Lu3Si7 (Cmmm)

Lu3Si7 was derived from Gd3Sn7 (Cmmm) by replacing Sn by Pb, then replacing Gd by Lu, then replacing Pb by Si.

r2SCAN: meta-GGA DFT (our DFT code), gave the structure
PBEsol: plane-wave DFT (our DFT code), relaxed for itself
MACE-MPA-0: machine-learned potential, relaxed for itself

Computing times, on virtual CPUs of a shared AMD EPYC server
Method | k-points | One run
r2SCAN (our DFT code) | 8×7×7 | 74 s on 1 CPU
PBEsol (our DFT code) | 8×7×7 | 45 s on 1 CPU
v2-sregTM (VASP) | 8×7×7 | not given
r2SCAN+SOC (our DFT code) | 8×7×7 | 47 s on 4 CPUs
HSE06 (our DFT code) | 8×7×7 | 35 s on 12 CPUs
MACE-MPA-0 | n/a | under 1 s on 1 CPU
One run is the wall time to compute the 10-atom cell from scratch, at fixed geometry with those k-points, plus any analysis of its bands, orbitals and charges, which differs between methods.

A machine-learned potential finds that this structure, once disturbed, distorts and gains at least 37 meV per atom. r2SCAN: This metal's shear constants change too much with the k-mesh or smearing to give. The density of states is a broadened average over interpolated bands, and can be 20% or more from the value at the Fermi level itself.

Property | r2SCAN | PBEsol | MACE-MPA-0
Formation energy (eV/atom) | −0.384 | −0.498 | −0.403
Volume per atom (Å³) | 17.50 | 16.97 | 17.70
Bulk modulus (GPa) | 91 | 95 | 113
Density of states at E_F (states/eV per atom) | 0.22 | 0.24 | n/a
Shear modulus (GPa) | n/a | 66 | 47

It has no band gap in r2SCAN, and the states at the Fermi level are mainly Si p and Lu d. It has none in HSE06 either.

At 0 K, PBEsol finds no imaginary vibration at the zone centre, though the hybrid HSE06 in our DFT code finds it unstable, with imaginary vibration at the zone centre (down to 74i cm⁻¹).

The crystal is orthorhombic (Cmmm). Its primitive cell in extended XYZ format, in Å:
10
Lattice="0 0 -3.8051 -3.7672 0 0 -1.8836 12.2093 0" pbc="T T T"
Si -1.884 0 -1.903
Si -3.767 5.393 0
Si -1.884 6.816 0
Si -3.767 9.978 0
Si -1.884 2.231 0
Si -3.767 2.217 -1.903
Si -1.884 9.993 -1.903
Lu 0 0 0
Lu -3.767 7.758 -1.903
Lu -1.884 4.451 -1.903